Relaxed structures: HfSiC2

Films of HfSiC2 with (10-10) faces were cut to different thicknesses. Each has the bulk's composition, and bare surfaces. Indices refer to the conventional cell of the ordered crystal (P63mc). The in-plane lattice was held at the bulk's, and all atoms relaxed.

The (10-10) surface of HfSiC2 (P63mc), 5.8 Å film, relaxed in PBE (VASP):
16
Lattice="3.3694 0 0 0 10.8162 0 0 0 17.8663" pbc="T T F"
C 0 8.294 6.322
Si 0 9.989 6.888
Hf 1.685 7.281 7.092
C 1.685 0.045 7.414
Hf 1.685 2.536 7.643
C 1.685 4.947 7.641
Si 0 4.726 8.585
C 0 2.765 8.805
C 1.685 8.173 9.061
Si 1.685 10.134 9.282
Hf 0 7.944 10.224
C 0 10.355 10.225
C 0 5.453 10.452
Hf 0 1.873 10.774
Si 1.685 4.581 10.979
C 1.685 2.886 11.544

The (10-10) surface of HfSiC2 (P63mc), 8.8 Å film, relaxed in PBE (VASP):
24
Lattice="3.3694 0 0 0 10.8162 0 0 0 20.786" pbc="T T F"
C 0 8.35 6.378
Si 0 10.026 6.97
Hf 1.685 7.35 7.182
C 1.685 0.076 7.517
Hf 1.685 2.541 7.478
C 1.685 5.03 7.678
C 0 2.754 8.609
Si 0 4.682 8.584
C 1.685 8.205 9.195
Si 1.685 10.095 9.379
Hf 0 7.414 10.204
C 0 10.574 10.314
C 0 5.166 10.472
Hf 0 2.005 10.582
Si 1.685 4.687 11.407
C 1.685 2.797 11.591
C 0 8.162 12.177
Si 0 10.09 12.202
C 1.685 10.438 13.108
C 1.685 5.484 13.269
Hf 1.685 7.949 13.308
Hf 1.685 1.942 13.604
Si 0 4.618 13.816
C 0 2.942 14.408

The (10-10) surface of HfSiC2 (P63mc), 11.7 Å film, relaxed in PBE (VASP):
32
Lattice="3.3694 0 0 0 10.8162 0 0 0 23.7058" pbc="T T F"
Hf 1.685 3.462 6.721
C 0 8.636 6.86
C 1.685 5.401 7.506
Hf 1.685 7.661 7.672
Si 0 10.175 7.71
C 0 2.956 7.807
Si 0 4.88 8.366
C 1.685 10.796 8.458
Hf 0 1.697 9.734
C 1.685 7.972 9.847
Si 1.685 9.819 10.126
C 0 4.995 10.199
C 1.685 2.485 10.786
Hf 0 7.152 10.87
Si 1.685 4.346 10.957
C 0 10.365 10.951
Si 0 9.754 12.748
Hf 1.685 1.744 12.836
C 1.685 4.956 12.755
C 0 7.893 12.92
C 1.685 10.403 13.507
Si 0 4.411 13.58
C 0 2.564 13.858
Hf 1.685 7.105 13.971
C 0 5.387 15.247
Si 1.685 10.288 15.34
C 1.685 8.364 15.899
Hf 0 2.253 16.034
Si 1.685 4.767 15.996
C 0 10.809 16.2
C 1.685 3.228 16.846
Hf 0 8.87 16.985

The (10-10) surface of HfSiC2 (P63mc), 14.6 Å film, relaxed in PBE (VASP):
40
Lattice="3.3694 0 0 0 10.8162 0 0 0 26.6256" pbc="T T F"
C 0 8.875 6.842
Hf 1.685 2.072 7.167
Si 0 10.592 7.304
Hf 1.685 7.813 7.555
C 0 3.055 7.961
C 1.685 5.625 7.968
C 1.685 0.357 8.438
Si 0 4.864 8.506
C 1.685 8.293 9.655
Hf 0 1.869 9.959
Si 1.685 10.092 10.038
C 0 5.06 10.411
Hf 0 7.311 10.526
C 0 10.564 10.949
C 1.685 2.606 11.022
Si 1.685 4.462 11.232
C 0 7.863 12.581
Si 0 9.742 12.688
Hf 1.685 1.687 12.99
C 1.685 4.877 13.089
C 1.685 10.285 13.537
Hf 1.685 7.096 13.636
Si 0 4.334 13.938
C 0 2.455 14.045
Si 1.685 9.87 15.394
C 1.685 8.014 15.603
C 0 5.156 15.676
Hf 0 1.903 16.1
C 0 10.468 16.215
Si 1.685 4.684 16.587
Hf 0 7.277 16.667
C 1.685 2.885 16.971
Si 0 10.272 18.12
C 1.685 5.765 18.187
C 1.685 0.216 18.657
C 0 8.463 18.664
Hf 1.685 2.405 19.071
Si 0 5.184 19.322
Hf 1.685 7.48 19.459
C 0 3.466 19.784
